Relaxed structures: AgCuGa4

In AgCuGa4, one Ag atom in 4 was replaced by Mg, Zn or Pb. All runs used one cell of 24 atoms, in which the atoms and the lattice relaxed.

AgCuGa4 (P4/mmm), relaxed in PBEsol:
{"group": "P4/mmm", "cell": {"a": 4.088, "c": 6.214}, "sites": [["Ag", "1d", 0.5, 0.5, 0.5], ["Cu", "1a", 0, 0, 0], ["Ga", "4i", 0, 0.5, 0.2266]]}

AgCuGa4 (P4/mmm), relaxed in r2SCAN+rVV10:
{"group": "P4/mmm", "cell": {"a": 4.069, "c": 6.241}, "sites": [["Ag", "1d", 0.5, 0.5, 0.5], ["Cu", "1a", 0, 0, 0], ["Ga", "4i", 0, 0.5, 0.2249]]}

Mg substituting for Ag in AgCuGa4 (P4/mmm), 1 in 4, relaxed in r2SCAN:
{"group": "I4/mmm", "cell": {"a": 8.141, "c": 12.877}, "sites": [["Ag", "2a", 0, 0, 0], ["Ag", "4c", 0, 0.5, 0], ["Cu", "8f", 0.25, 0.25, 0.25], ["Ga", "16n", 0, 0.2496, 0.137], ["Ga", "16n", 0, 0.2547, 0.3576], ["Mg", "2b", 0, 0, 0.5]]}

Mg substituting for Ag in AgCuGa4 (P4/mmm), 1 in 4, relaxed in PBEsol:
{"group": "I4/mmm", "cell": {"a": 8.137, "c": 12.766}, "sites": [["Ag", "2a", 0, 0, 0], ["Ag", "4c", 0, 0.5, 0], ["Cu", "8f", 0.25, 0.25, 0.25], ["Ga", "16n", 0, 0.2497, 0.1358], ["Ga", "16n", 0, 0.2559, 0.3581], ["Mg", "2b", 0, 0, 0.5]]}

Zn substituting for Ag in AgCuGa4 (P4/mmm), 1 in 4, relaxed in r2SCAN:
{"group": "I4/mmm", "cell": {"a": 8.2, "c": 12.377}, "sites": [["Ag", "2a", 0, 0, 0], ["Ag", "4c", 0, 0.5, 0], ["Cu", "8f", 0.25, 0.25, 0.25], ["Ga", "16n", 0, 0.2476, 0.3647], ["Ga", "16n", 0, 0.2496, 0.1372], ["Zn", "2b", 0, 0, 0.5]]}

Zn substituting for Ag in AgCuGa4 (P4/mmm), 1 in 4, relaxed in PBEsol:
{"group": "I4/mmm", "cell": {"a": 8.211, "c": 12.24}, "sites": [["Ag", "2a", 0, 0, 0], ["Ag", "4c", 0, 0.5, 0], ["Cu", "8f", 0.25, 0.25, 0.25], ["Ga", "16n", 0, 0.2479, 0.3656], ["Ga", "16n", 0, 0.25, 0.1361], ["Zn", "2b", 0, 0, 0.5]]}

Pb substituting for Ag in AgCuGa4 (P4/mmm), 1 in 4, relaxed in r2SCAN:
{"group": "I4/mmm", "cell": {"a": 8.222, "c": 12.987}, "sites": [["Ag", "2a", 0, 0, 0], ["Ag", "4c", 0, 0.5, 0], ["Cu", "8f", 0.25, 0.25, 0.25], ["Ga", "16n", 0, 0.2466, 0.1352], ["Ga", "16n", 0, 0.2678, 0.3529], ["Pb", "2b", 0, 0, 0.5]]}

Pb substituting for Ag in AgCuGa4 (P4/mmm), 1 in 4, relaxed in PBEsol:
{"group": "I4/mmm", "cell": {"a": 8.217, "c": 12.856}, "sites": [["Ag", "2a", 0, 0, 0], ["Ag", "4c", 0, 0.5, 0], ["Cu", "8f", 0.25, 0.25, 0.25], ["Ga", "16n", 0, 0.2466, 0.1342], ["Ga", "16n", 0, 0.2683, 0.3535], ["Pb", "2b", 0, 0, 0.5]]}

Pb substituting for Ag in AgCuGa4 (P4/mmm), 1 in 4, relaxed in r2SCAN+rVV10:
{"group": "I4/mmm", "cell": {"a": 8.16, "c": 12.96}, "sites": [["Ag", "2a", 0, 0, 0], ["Ag", "4c", 0, 0.5, 0], ["Cu", "8f", 0.25, 0.25, 0.25], ["Ga", "16n", 0, 0.2467, 0.1348], ["Ga", "16n", 0, 0.2674, 0.3532], ["Pb", "2b", 0, 0, 0.5]]}
